Crystal record: Nb4Pd8TlInGa2 (Fmmm)

Nb4Pd8TlInGa2 was built from Nb2Pd4InGa (Pmmm; itself made from HfPd2In by substitution) by replacing 50% of the In by Tl in an ordered pattern.

How was it computed?
We optimised the atoms and lattice with plane-wave r2SCAN in our DFT code, keeping the symmetry. We then ran the hybrid HSE06 (our DFT code) on the result. For comparison we relaxed it with PBEsol (our DFT code).

Computing times, on virtual CPUs of a shared AMD EPYC server
Method | k-points | One run
r2SCAN (our DFT code) | 6×6×6 | 1.9 min on 2 CPUs
r2SCAN (VASP) | 6×6×6 | not given
PBEsol (our DFT code) | 6×6×6 | 1.8 min on 1 CPU
r2SCAN+SOC (our DFT code) | 6×6×6 | 5.1 min on 6 CPUs
HSE06 (our DFT code) | 6×6×6 | 4 min on 16 CPUs
One run is the wall time to compute the 16-atom cell from scratch, at fixed geometry with those k-points, plus any analysis of its bands, orbitals and charges, which differs between methods.

HSE06 tends to make a metal's bands too wide and its moments too large, so a GGA is often nearer to measurement. The density of states is a broadened average over interpolated bands, and can be 20% or more from the value at the Fermi level itself. The k-mesh alone can make changes of about 3% in the density of states, so its trend here is hardly resolved.

What does the calculation predict?
Property | Method and value
Formation energy (eV/atom) | r2SCAN gives −0.337, PBEsol gives −0.359
Volume per atom (Å³) | r2SCAN gives 16.20, PBEsol gives 15.88
Bulk modulus (GPa) | PBEsol gives 176
Density of states within 0.4 eV of E_F (states/eV per atom) | r2SCAN gives 0.63, HSE06 gives 0.53, PBEsol gives 0.66
Shear modulus (GPa) | PBEsol gives 56
Debye temperature from elasticity (K) | PBEsol gives 300

It has no band gap in r2SCAN, and the states at the Fermi level are mainly Nb d and Pd d. It has none in HSE06 either.

What is known of its stability?
At 0 K, the machine-learned potential PET-MAD-S 1.6 finds no imaginary vibration in a supercell of 64 atoms.

Where are the atoms?
The crystal is orthorhombic, Fmmm (No. 69), with a = 5.825 Å, b = 11.723 Å, c = 15.185 Å. Its sites are Ga 8h (0, 0.2524, 0); Nb 8c (0, 1/4, 1/4), 8i (0, 0, 0.2505); Pd 32p (0.252, 0.1300, 0.1216); Tl 4a (0, 0, 0); In 4b (0, 0, 1/2).